Relaxed structures: TiS2

A uniaxial stress strained TiS2 along [1-100]. Positive strain is tensile. The atoms and the rest of the lattice relaxed, so that the only stress is the imposed one.

TiS2 (P-3m1), relaxed in optB88-vdW (VASP):
{"group": "P-3m1", "cell": {"a": 3.412, "c": 5.721}, "sites": [["S", "2d", "1/3", "2/3", 0.2487], ["Ti", "1a", 0, 0, 0]]}

TiS2 (P-3m1), -2.4% uniaxial strain along [1-100], relaxed in PBE+D3(BJ) (our DFT code):
{"group": "C2/m", "cell": {"a": 5.679, "b": 3.376, "c": 5.543, "beta": 90.55}, "sites": [["S", "4i", 0.1668, 0.5, 0.2602], ["Ti", "2a", 0, 0, 0]]}

TiS2 (P-3m1), -2.4% uniaxial strain along [1-100], relaxed in LDA (CP2K):
{"group": "C2/m", "cell": {"a": 5.601, "b": 3.33, "c": 5.468, "beta": 90.48}, "sites": [["S", "4i", 0.1665, 0.5, 0.2619], ["Ti", "2a", 0, 0, 0]]}

TiS2 (P-3m1), -1.2% uniaxial strain along [1-100], relaxed in PBE+D3(BJ) (our DFT code):
{"group": "C2/m", "cell": {"a": 5.748, "b": 3.367, "c": 5.533, "beta": 90.25}, "sites": [["S", "4i", 0.1667, 0.5, 0.2595], ["Ti", "2a", 0, 0, 0]]}

TiS2 (P-3m1), -1.2% uniaxial strain along [1-100], relaxed in LDA (CP2K):
{"group": "C2/m", "cell": {"a": 5.67, "b": 3.322, "c": 5.457, "beta": 90.23}, "sites": [["S", "4i", 0.1666, 0.5, 0.2612], ["Ti", "2a", 0, 0, 0]]}

TiS2 (P-3m1), +1.2% uniaxial strain along [1-100], relaxed in PBE+D3(BJ) (our DFT code):
{"group": "C2/m", "cell": {"a": 5.888, "b": 3.352, "c": 5.511, "beta": 90.2}, "sites": [["S", "4i", 0.1668, 0.5, 0.7419], ["Ti", "2a", 0, 0, 0]]}

TiS2 (P-3m1), +1.2% uniaxial strain along [1-100], relaxed in LDA (CP2K):
{"group": "C2/m", "cell": {"a": 5.808, "b": 3.306, "c": 5.433, "beta": 90.18}, "sites": [["S", "4i", 0.1669, 0.5, 0.7401], ["Ti", "2a", 0, 0, 0]]}

TiS2 (P-3m1), +2.4% uniaxial strain along [1-100], relaxed in PBE+D3(BJ) (our DFT code):
{"group": "C2/m", "cell": {"a": 5.958, "b": 3.345, "c": 5.5, "beta": 90.35}, "sites": [["S", "4i", 0.167, 0.5, 0.7427], ["Ti", "2a", 0, 0, 0]]}

TiS2 (P-3m1), +2.4% uniaxial strain along [1-100], relaxed in optB88-vdW (VASP):
{"group": "C2/m", "cell": {"a": 6.05, "b": 3.397, "c": 5.687, "beta": 90.34}, "sites": [["S", "4i", 0.1669, 0.5, 0.7522], ["Ti", "2a", 0, 0, 0]]}

TiS2 (P-3m1), +2.4% uniaxial strain along [1-100], relaxed in r2SCAN+rVV10 (our DFT code):
{"group": "C2/m", "cell": {"a": 6.049, "b": 3.396, "c": 5.712, "beta": 90.31}, "sites": [["S", "4i", 0.1668, 0.5, 0.7562], ["Ti", "2a", 0, 0, 0]]}

TiS2 (P-3m1), +2.4% uniaxial strain along [1-100], relaxed in LDA (CP2K):
{"group": "C2/m", "cell": {"a": 5.876, "b": 3.299, "c": 5.421, "beta": 90.32}, "sites": [["S", "4i", 0.1672, 0.5, 0.7407], ["Ti", "2a", 0, 0, 0]]}

TiS2 (P-3m1), +2.4% uniaxial strain along [1-100], other dimensions held, relaxed in PBE+D3(BJ) (our DFT code):
{"group": "C2/m", "cell": {"a": 5.958, "b": 3.359, "c": 5.522, "beta": 90.0}, "sites": [["S", "4i", 0.1681, 0.5, 0.744], ["Ti", "2a", 0, 0, 0]]}

TiS2 (P-3m1), +2.4% uniaxial strain along [1-100], other dimensions held, relaxed in LDA (CP2K):
{"group": "C2/m", "cell": {"a": 5.876, "b": 3.313, "c": 5.445, "beta": 90.0}, "sites": [["S", "4i", 0.1681, 0.5, 0.7422], ["Ti", "2a", 0, 0, 0]]}
